Relaxed structures: Na2PbI4

In Na2PbI4, every I atom was replaced by Cl or Br. Each began in the structure of Na2PbI4, and the atoms and the lattice relaxed within its symmetry.

Na2PbI4 (Cmmm), relaxed in r2SCAN+D3(BJ) (GPAW):
{"group": "Cmmm", "cell": {"a": 8.998, "b": 12.853, "c": 4.553}, "sites": [["I", "4g", 0.2442, 0, 0], ["I", "4j", 0, 0.2486, 0.5], ["Na", "4e", 0.25, 0.25, 0], ["Pb", "2c", 0, 0.5, 0.5]]}

Na2PbCl4 (Cmmm), relaxed in PBEsol (our DFT code):
{"group": "Cmmm", "cell": {"a": 7.937, "b": 11.58, "c": 4.128}, "sites": [["Cl", "4g", 0.2496, 0.5, 0], ["Cl", "4j", 0, 0.2537, 0.5], ["Na", "4e", 0.25, 0.25, 0], ["Pb", "2c", 0, 0.5, 0.5]]}

Na2PbBr4 (Cmmm), relaxed in r2SCAN+D3(BJ) (GPAW):
{"group": "Cmmm", "cell": {"a": 8.283, "b": 11.987, "c": 4.283}, "sites": [["Br", "4g", 0.2425, 0, 0], ["Br", "4j", 0, 0.2485, 0.5], ["Na", "4e", 0.25, 0.25, 0], ["Pb", "2c", 0, 0.5, 0.5]]}
